Relaxed structures: Sn2HgBi2

Films of Sn2HgBi2 were cut with (001) or (100) faces. Each has the bulk's composition, and bare surfaces. Indices refer to the conventional cell of the ordered crystal (P-1). The in-plane lattice was held at the bulk's, and all atoms relaxed.

The (001) surface of Sn2HgBi2 (P-1), 11.5 Å film, relaxed in PBEsol:
10
Lattice="4.6212 0.0022 0 -0.0122 5.3173 0 0 0 23.1561" pbc="T T F"
Bi 0.267 2.659 6.491
Sn 0.501 0 8.07
Hg 2.569 2.658 8.313
Sn 2.801 5.317 10.041
Bi 4.59 2.659 10.669
Bi 0.94 0.002 12.487
Sn 2.717 2.662 13.115
Hg 2.961 0.003 14.843
Sn 0.408 2.659 15.087
Bi 0.643 0 16.665

The (100) surface of Sn2HgBi2 (P-1), 8.8 Å film, relaxed in PBEsol:
10
Lattice="5.3174 -0.0117 0 -2.6668 6.04 0 0 0 20.8104" pbc="T T F"
Bi 2.616 5.242 6.615
Hg -0.016 2.253 7.324
Sn -0.042 5.963 8.121
Sn 2.653 3.073 8.725
Bi -0.008 3.802 10.347
Bi 0.038 0.467 10.463
Sn 2.693 1.184 12.085
Sn 2.722 4.335 12.689
Hg 0.045 2.016 13.486
Bi 0.064 5.056 14.196
